Computed properties of RbCdYBr3Cl3 (P1)

RbCdYBr3Cl3 was built from RbCdInBr6 (P312) by replacing In by Y, then replacing 50% of the Br by Cl in an ordered pattern.

Method
Our DFT code relaxed the cell in HSE06, with our DFT code's soft PAW datasets, plane waves to 420 eV, Gaussian smearing of 0.02 eV. A copy was also relaxed with r2SCAN (our DFT code) and the machine-learned potential PET-MAD-S 1.6.

Computing times, on virtual CPUs of a shared AMD EPYC server
Method | k-points | One run
HSE06 (our DFT code) | 4×4×3 | 1.9 min on 2 CPUs
r2SCAN (our DFT code) | 4×4×3 | 89 s on 1 CPU
r2SCAN-L (VASP) | 4×4×3 | not given
LAK (VASP) | 4×4×3 | not given
r2SCAN0 (our DFT code) | 3×3×2 | 2.7 min on 1 CPU
PET-MAD-S 1.6 | n/a | under 1 s on 1 CPU
One run is the wall time to compute the 9-atom cell from scratch, at fixed geometry with those k-points, plus any analysis of its bands, orbitals and charges, which differs between methods. Semilocal runs correct the energies, forces and stresses of r2SCAN0 (our DFT code) for a coarse k-mesh, and a single run's time leaves them out.

The formation energy's elemental references include the Br2 molecule.

Structure
data_RbCdYBr3Cl3
_symmetry_space_group_name_H-M 'P1'
_symmetry_Int_Tables_number 1
_cell_length_a 7.048
_cell_length_b 7.085
_cell_length_c 7.457
_cell_angle_alpha 89.95
_cell_angle_beta 89.42
_cell_angle_gamma 60.54
loop_
_atom_site_label
_atom_site_fract_x
_atom_site_fract_y
_atom_site_fract_z
Br1 0.6332 0.3727 0.2819
Br2 0.3621 0.0062 0.2848
Cl1 0.9978 0.6366 0.3096
Cl2 0.6209 0.0053 0.7
Cl3 0.384 0.6228 0.7025
Br3 0.0027 0.3835 0.7298
Rb1 0.9994 0.9586 0.9869
Cd1 0.3331 0.3384 0.4996
Y1 0.6666 0.6759 0.5049

Stability
At 0 K, HSE06 finds no imaginary vibration at the zone centre.

Properties
Property | Method and value
Band gap (eV) | HSE06 gives 4.82, r2SCAN gives 4.18
Formation energy (eV/atom) | HSE06 gives −1.911, r2SCAN gives −2.031, PET-MAD-S 1.6 gives −2.043
Volume per atom (Å³) | HSE06 gives 36.02, r2SCAN gives 35.18, PET-MAD-S 1.6 gives 35.28
Bulk modulus (GPa) | PET-MAD-S 1.6 gives 13

In HSE06 the gap is nearly direct.